Relaxed structures: Ta3Mo

Films of Ta3Mo with (110) faces were cut to different thicknesses. Each has the bulk's composition, and bare surfaces. The in-plane lattice was held at the bulk's, and all atoms relaxed.

The (110) surface of Ta3Mo (Fm-3m), 4.6 Å film, relaxed in r2SCAN (VASP):
8
Lattice="4.6143 0 0 0 6.5256 0 0 0 15.2892" pbc="T T F"
Ta 2.307 3.263 6.481
Ta 0 1.576 6.585
Ta 0 4.95 6.585
Mo 2.307 0 6.711
Mo 0 3.263 8.578
Ta 2.307 1.687 8.704
Ta 2.307 4.839 8.704
Ta 0 0 8.808

The (110) surface of Ta3Mo (Fm-3m), 4.6 Å film, relaxed in PBEsol (VASP):
8
Lattice="4.5783 0 0 0 6.4747 0 0 0 15.2892" pbc="T T F"
Ta 2.289 3.237 6.496
Ta 0 1.561 6.58
Ta 0 4.914 6.58
Mo 2.289 0 6.723
Mo 0 3.237 8.567
Ta 2.289 1.676 8.709
Ta 2.289 4.798 8.709
Ta 0 0 8.794

The (110) surface of Ta3Mo (Fm-3m), 6.9 Å film, relaxed in r2SCAN (VASP):
12
Lattice="4.6143 0 0 0 6.5256 0 0 0 17.5783" pbc="T T F"
Ta 2.307 3.263 6.454
Mo 2.307 0 6.594
Ta 0 1.625 6.561
Ta 0 4.901 6.561
Ta 0 0 8.789
Ta 2.307 1.648 8.789
Mo 0 3.263 8.789
Ta 2.307 4.878 8.789
Mo 2.307 0 10.984
Ta 0 1.625 11.018
Ta 0 4.901 11.018
Ta 2.307 3.263 11.124

The (110) surface of Ta3Mo (Fm-3m), 6.9 Å film, relaxed in PBEsol (VASP):
12
Lattice="4.5783 0 0 0 6.4747 0 0 0 17.5783" pbc="T T F"
Ta 2.289 3.237 6.483
Mo 2.289 0 6.606
Ta 0 1.61 6.567
Ta 0 4.865 6.567
Ta 0 0 8.789
Ta 2.289 1.635 8.789
Mo 0 3.237 8.789
Ta 2.289 4.84 8.789
Mo 2.289 0 10.972
Ta 0 1.61 11.012
Ta 0 4.865 11.012
Ta 2.289 3.237 11.095

The (110) surface of Ta3Mo (Fm-3m), 9.2 Å film, relaxed in r2SCAN (VASP):
16
Lattice="4.6143 0 0 0 6.5256 0 0 0 19.8675" pbc="T T F"
Ta 2.307 3.263 6.483
Mo 2.307 0 6.626
Ta 0 1.62 6.591
Ta 0 4.906 6.591
Ta 0 0 8.79
Ta 2.307 1.638 8.771
Mo 0 3.263 8.759
Ta 2.307 4.888 8.771
Mo 2.307 0 11.109
Ta 0 1.625 11.097
Ta 2.307 3.263 11.078
Ta 0 4.901 11.097
Mo 0 3.263 13.241
Ta 2.307 1.643 13.276
Ta 2.307 4.883 13.276
Ta 0 0 13.385

The (110) surface of Ta3Mo (Fm-3m), 9.2 Å film, relaxed in PBEsol (VASP):
16
Lattice="4.5783 0 0 0 6.4747 0 0 0 19.8675" pbc="T T F"
Ta 2.289 3.237 6.509
Mo 2.289 0 6.645
Ta 0 1.608 6.599
Ta 0 4.867 6.599
Ta 0 0 8.796
Ta 2.289 1.625 8.778
Mo 0 3.237 8.761
Ta 2.289 4.849 8.778
Mo 2.289 0 11.106
Ta 0 1.612 11.089
Ta 2.289 3.237 11.072
Ta 0 4.863 11.089
Mo 0 3.237 13.222
Ta 2.289 1.63 13.268
Ta 2.289 4.845 13.268
Ta 0 0 13.358
